Computed properties of InBN2 (P-6m2)

InBN2 was derived from AlBN2 (P-6m2; itself made from BN by substitution) by replacing Al by In.

How was it computed?
We optimised the atoms and lattice with plane-wave rev-vdW-DF2 in Quantum ESPRESSO, keeping the symmetry.

Computing times, on virtual CPUs of a shared server
Method | k-points | One run
rev-vdW-DF2 (Quantum ESPRESSO) | 15×15×6 | 2.5 min on 2 CPUs
TPSS (VASP) | 15×15×6 | not given
One run is the wall time to compute the 4-atom cell from scratch, at fixed geometry with those k-points, plus any analysis of its bands, orbitals and charges, which differs between methods.

A machine-learned potential finds that this structure, once disturbed, distorts and gains at least 1236 meV per atom. The density of states is a broadened average over interpolated bands, and can be 20% or more from the value at the Fermi level itself.

Where are the atoms?
The crystal is hexagonal, P-6m2 (No. 187), with a = 3.248 Å, c = 6.348 Å. Its sites are B 1e (2/3, 1/3, 0); N 1a (0, 0, 0), 1d (1/3, 2/3, 1/2); In 1b (0, 0, 1/2).

What does the calculation predict?
Method | Formation energy (eV/atom) | Volume per atom (Å³) | Density of states at E_F (states/eV per atom)
rev-vdW-DF2 | 1.083 | 14.50 | 0.12

It has no band gap in rev-vdW-DF2. Local-orbital LDA in the program SIESTA disagrees on the formation energy, giving 0.807 eV/atom.

What is known of its stability?
In rev-vdW-DF2 it is unstable against its elements.